Computed properties of Ti2FeIn (P4/mmm)

The starting structure is a calculated one from the Alexandria database (agm001116779).

VASP relaxed the cell in r2SCAN, with PBE PAW potentials (Ti_sv, Fe, In_d), a 450 eV cutoff, Gaussian smearing of 0.1 eV. That geometry also served for the hybrid HSE06 (VASP). A copy was also relaxed with PBEsol (GPAW) and the machine-learned potential SevenNet-0.

Computing times, on virtual CPUs of a shared Intel Xeon server
Method | k-points | One run
r2SCAN (VASP) | 13×13×5 | not given
r2SCAN (GPAW) | 13×13×5 | 53 s on 8 CPUs
PBEsol (GPAW) | 13×13×5 | 52 s on 2 CPUs
MS-B86bl (VASP) | 13×13×5 | not given
r2SCAN (VASP, second run) | 13×13×5 | not given
HSE06 (VASP) | 12×12×6 | not given
SevenNet-0 | n/a | under 1 s on 1 CPU
PBEsol+DMFT (w2dynamics) | 12×12×6 | not given
One run is the wall time to compute the 4-atom cell from scratch, at fixed geometry with those k-points, plus any analysis of its bands, orbitals and charges, which differs between methods. HSE06 (VASP) takes its exact exchange from every second k-point along each axis. DMFT's k-points and times are for primitive cells, which can have fewer atoms, and one run covers its bands and all the iterations of its loop.

The properties listed below are for a state with no moment on Fe. The Fermi velocity is from interpolated bands, which at times puts it 10 to 20% too low. HSE06 tends to make a metal's bands too wide and its moments too large, so a GGA is often nearer to measurement. The density of states is a broadened average over interpolated bands, and can be 20% or more from the value at the Fermi level itself.

The crystal is tetragonal (P4/mmm). Its primitive cell in fractional coordinates:
a, b, c = 2.906, 2.906, 7.553 Å; α, β, γ = 90°, 90°, 90°
Ti 0 0 0.1988
Ti 0 0 0.8012
Fe 0.5 0.5 0
In 0.5 0.5 0.5

Property | r2SCAN | HSE06 | PBEsol | SevenNet-0
Formation energy (eV/atom) | −0.150 | n/a | −0.286 | −0.382
Volume per atom (Å³) | 15.95 | n/a | 15.55 | 16.44
Bulk modulus (GPa) | n/a | n/a | n/a | 127
Density of states at E_F (states/eV per atom) | 0.94 | 0.50 | 1.03 | n/a
Highest phonon at Γ (cm⁻¹) | n/a | n/a | 295 | 261
Mean Fermi velocity (10⁵ m/s) | 2.1 | 3.4 | 1.9 | n/a

It has no band gap in r2SCAN, and the states at the Fermi level are mainly Ti d. It has none in HSE06 either. Dynamical mean-field theory (PBEsol+DMFT in w2dynamics; U = 6.6 eV and J = 0.82 eV on Fe d; U = 3.7 eV and J = 0.57 eV on Ti d) describes the paramagnet at 600 K. Such results depend on U and J. The paramagnet is a Fermi liquid. It has a mass enhancement of 1.3 and no large unscreened d moment.

At 0 K, PBEsol finds no imaginary vibration at the zone centre.